Crystal record: Li3Ag3SbAs (P3m1)

Li3Ag3SbAs was modelled from Li3Cu3PAs (P3m1; itself made from Li3P by substitution) by replacing Cu by Ag, then replacing P by Sb.

How was it computed?
The geometry is from PBEsol (our DFT code, 420 eV cutoff) under symmetry constraints. Values from the machine-learned potential MACE-MPA-0 and PBE (VASP) follow a separate relaxation.

Computing times, on virtual CPUs of a shared Intel Xeon (Granite Rapids) server
Method | k-points | One run
PBEsol (our DFT code) | 11×11×5 | 2.9 min on 1 CPU
PBE (VASP) | 11×11×5 | not given
r2SCAN (VASP) | 11×11×5 | not given
MACE-MPA-0 | n/a | under 1 s on 1 CPU
One run is the wall time to compute the 8-atom cell from scratch, at fixed geometry with those k-points, plus any analysis of its bands, orbitals and charges, which differs between methods.

A machine-learned potential finds that this structure, once disturbed, distorts and gains at least 5 meV per atom. The density of states is a broadened average over interpolated bands, and can be 20% or more from the value at the Fermi level itself.

Where are the atoms?
{"space_group": "P3m1 (No. 156)", "abc_angstrom": [4.569, 4.569, 8.134], "angles": [90, 90, 120], "sites": [["Li", "1a", 0, 0, 0.2987], ["Li", "1c", 0.6667, 0.3333, 0.1097], ["Li", "1b", 0.3333, 0.6667, 0.9106], ["Sb", "1c", 0.6667, 0.3333, 0.7698], ["Ag", "1a", 0, 0, 0.6942], ["Ag", "1b", 0.3333, 0.6667, 0.5566], ["Ag", "1c", 0.6667, 0.3333, 0.4248], ["As", "1b", 0.3333, 0.6667, 0.2356]]}

What does the calculation predict?
Formation energy (eV/atom): PBEsol gives −0.310, MACE-MPA-0 gives −0.308, PBE gives −0.322
Volume per atom (Å³): PBEsol gives 18.38, MACE-MPA-0 gives 19.17, PBE gives 19.34
Density of states at E_F (states/eV per atom): PBEsol gives 0.09, PBE gives 0.08

It has no band gap in PBEsol.

What is known of its stability?
At 0 K, MACE-MPA-0 finds almost no stiffness against one strain.